Relaxed structures: MnPt2Ni9

The outermost plane of Ni on both faces of a (0001) film of MnPt2Ni9 was replaced by Fe, Co or Pd. The film has 24 atoms in its cell. They relaxed, at the in-plane lattice that an earlier step gave it.

A (0001) film of MnPt2Ni9, about 12 Å thick ({111} on the underlying cubic axes), spin-polarized, relaxed in PBEsol:
24
Lattice="5.0555 0 0 -2.5277 4.3782 0 0 0 23.2858" pbc="T T F"
Pt 0 2.919 6.49
Ni 1.27 0.733 6.555
Ni 3.785 0.733 6.555
Ni 2.528 2.912 6.555
Mn 0 0 8.535
Ni -1.258 2.193 8.549
Ni 1.258 2.193 8.549
Ni 0 4.371 8.549
Ni 0 1.449 10.595
Pt 2.528 1.459 10.585
Ni -1.273 3.654 10.595
Ni 1.273 3.654 10.595
Ni 1.255 0.725 12.691
Ni 3.801 0.725 12.691
Pt 0 2.919 12.701
Ni 2.528 2.929 12.691
Ni 2.528 0.007 14.737
Ni 1.27 2.186 14.737
Ni 3.785 2.186 14.737
Mn 0 0 14.751
Ni 0 1.467 16.731
Ni -1.258 3.645 16.731
Ni 1.258 3.645 16.731
Pt 2.528 1.459 16.796

A (0001) film of MnPt2Ni9, about 12 Å thick ({111} on the underlying cubic axes), spin-polarized, relaxed in r2SCAN:
24
Lattice="5.0555 0 0 -2.5277 4.3782 0 0 0 23.2858" pbc="T T F"
Pt 0 2.919 6.43
Ni 1.283 0.741 6.474
Ni 3.772 0.741 6.474
Ni 2.528 2.896 6.474
Mn 0 0 8.506
Ni -1.256 2.194 8.503
Ni 1.256 2.194 8.503
Ni 0 4.369 8.503
Pt 2.528 1.459 10.535
Ni 0 1.456 10.595
Ni -1.267 3.65 10.595
Ni 1.267 3.65 10.595
Ni 1.261 0.728 12.691
Ni 3.795 0.728 12.691
Ni 2.528 2.922 12.691
Pt 0 2.919 12.751
Mn 0 0 14.78
Ni 2.528 0.009 14.783
Ni 1.272 2.185 14.783
Ni 3.784 2.185 14.783
Ni 0 1.482 16.812
Ni -1.245 3.637 16.812
Ni 1.245 3.637 16.812
Pt 2.528 1.459 16.856

A (0001) film of MnPt2Ni9, about 12 Å thick ({111} on the underlying cubic axes), with Fe for the outermost Ni, spin-polarized, relaxed in PBEsol:
24
Lattice="5.0555 0 0 -2.5277 4.3782 0 0 0 23.307" pbc="T T F"
Fe 1.273 0.735 6.449
Fe 3.782 0.735 6.449
Fe 2.528 2.908 6.449
Pt 0 2.919 6.478
Ni 2.528 0.01 8.52
Ni 1.273 2.184 8.52
Ni 3.783 2.184 8.52
Mn 0 0 8.606
Ni 0 1.456 10.607
Pt 2.528 1.459 10.585
Ni -1.267 3.65 10.607
Ni 1.267 3.65 10.607
Ni 1.261 0.728 12.7
Ni 3.794 0.728 12.7
Pt 0 2.919 12.722
Ni 2.528 2.922 12.7
Mn 0 0 14.701
Ni -1.255 2.194 14.787
Ni 1.255 2.194 14.787
Ni 0 4.368 14.787
Pt 2.528 1.459 16.829
Fe 0 1.47 16.858
Fe -1.255 3.643 16.858
Fe 1.255 3.643 16.858

A (0001) film of MnPt2Ni9, about 12 Å thick ({111} on the underlying cubic axes), with Fe for the outermost Ni, spin-polarized, relaxed in r2SCAN:
24
Lattice="5.0555 0 0 -2.5277 4.3782 0 0 0 23.307" pbc="T T F"
Fe 1.263 0.729 6.336
Fe 3.793 0.729 6.336
Fe 2.528 2.92 6.336
Pt 0 2.919 6.407
Ni 2.528 0.014 8.471
Ni 1.276 2.182 8.471
Ni 3.779 2.182 8.471
Mn 0 0 8.582
Pt 2.528 1.459 10.529
Ni 0 1.468 10.613
Ni -1.257 3.644 10.613
Ni 1.257 3.644 10.613
Ni 1.271 0.734 12.694
Ni 3.784 0.734 12.694
Ni 2.528 2.911 12.694
Pt 0 2.919 12.778
Mn 0 0 14.725
Ni -1.251 2.196 14.836
Ni 1.251 2.196 14.836
Ni 0 4.364 14.836
Pt 2.528 1.459 16.9
Fe 0 1.458 16.971
Fe -1.265 3.649 16.971
Fe 1.265 3.649 16.971

A (0001) film of MnPt2Ni9, about 12 Å thick ({111} on the underlying cubic axes), with Co for the outermost Ni, spin-polarized, relaxed in PBEsol:
24
Lattice="5.0555 0 0 -2.5277 4.3782 0 0 0 23.307" pbc="T T F"
Pt 0 2.919 6.486
Co 1.273 0.735 6.56
Co 3.782 0.735 6.56
Co 2.528 2.908 6.56
Ni -1.262 2.19 8.545
Ni 1.262 2.19 8.545
Ni 0 4.376 8.545
Mn 0 0 8.563
Ni 0 1.45 10.602
Pt 2.528 1.459 10.597
Ni -1.272 3.653 10.602
Ni 1.272 3.653 10.602
Ni 1.256 0.725 12.705
Ni 3.8 0.725 12.705
Pt 0 2.919 12.71
Ni 2.528 2.928 12.705
Mn 0 0 14.744
Ni 2.528 0.002 14.762
Ni 1.266 2.188 14.762
Ni 3.79 2.188 14.762
Co 0 1.47 16.747
Co -1.255 3.643 16.747
Co 1.255 3.643 16.747
Pt 2.528 1.459 16.821

A (0001) film of MnPt2Ni9, about 12 Å thick ({111} on the underlying cubic axes), with Co for the outermost Ni, spin-polarized, relaxed in r2SCAN:
24
Lattice="5.0555 0 0 -2.5277 4.3782 0 0 0 23.307" pbc="T T F"
Co 1.281 0.74 6.43
Co 3.774 0.74 6.43
Co 2.528 2.899 6.43
Pt 0 2.919 6.46
Mn 0 0 8.488
Ni 2.528 0.018 8.512
Ni 1.279 2.18 8.512
Ni 3.776 2.18 8.512
Ni 0 1.454 10.599
Pt 2.528 1.459 10.564
Ni -1.268 3.651 10.599
Ni 1.268 3.651 10.599
Ni 1.259 0.727 12.708
Ni 3.796 0.727 12.708
Pt 0 2.919 12.743
Ni 2.528 2.924 12.708
Mn 0 0 14.819
Ni -1.249 2.198 14.795
Ni 1.249 2.198 14.795
Ni 0 4.36 14.795
Pt 2.528 1.459 16.847
Co 0 1.479 16.877
Co -1.247 3.639 16.877
Co 1.247 3.639 16.877

A (0001) film of MnPt2Ni9, about 12 Å thick ({111} on the underlying cubic axes), with Pd for the outermost Ni, spin-polarized, relaxed in PBEsol:
24
Lattice="5.0555 0 0 -2.5277 4.3782 0 0 0 23.307" pbc="T T F"
Pd 1.266 0.731 6.331
Pd 3.789 0.731 6.331
Pd 2.528 2.916 6.331
Pt 0 2.919 6.486
Mn 0 0 8.54
Ni -1.256 2.194 8.57
Ni 1.256 2.194 8.57
Ni 0 4.369 8.57
Ni 0 1.448 10.609
Pt 2.528 1.459 10.591
Ni -1.274 3.654 10.609
Ni 1.274 3.654 10.609
Ni 1.254 0.724 12.698
Ni 3.802 0.724 12.698
Pt 0 2.919 12.716
Ni 2.528 2.931 12.698
Ni 2.528 0.009 14.737
Ni 1.272 2.184 14.737
Ni 3.783 2.184 14.737
Mn 0 0 14.767
Pt 2.528 1.459 16.821
Pd 0 1.462 16.976
Pd -1.261 3.647 16.976
Pd 1.261 3.647 16.976

A (0001) film of MnPt2Ni9, about 12 Å thick ({111} on the underlying cubic axes), with Pd for the outermost Ni, spin-polarized, relaxed in r2SCAN:
24
Lattice="5.0555 0 0 -2.5277 4.3782 0 0 0 23.307" pbc="T T F"
Pd 1.267 0.732 6.275
Pd 3.788 0.732 6.275
Pd 2.528 2.915 6.275
Pt 0 2.919 6.422
Mn 0 0 8.52
Ni -1.253 2.196 8.523
Ni 1.253 2.196 8.523
Ni 0 4.365 8.523
Pt 2.528 1.459 10.55
Ni 0 1.455 10.606
Ni -1.267 3.651 10.606
Ni 1.267 3.651 10.606
Ni 1.26 0.728 12.701
Ni 3.795 0.728 12.701
Ni 2.528 2.923 12.701
Pt 0 2.919 12.757
Mn 0 0 14.787
Ni 2.528 0.013 14.784
Ni 1.275 2.183 14.784
Ni 3.78 2.183 14.784
Pt 2.528 1.459 16.885
Pd 0 1.463 17.032
Pd -1.26 3.646 17.032
Pd 1.26 3.646 17.032
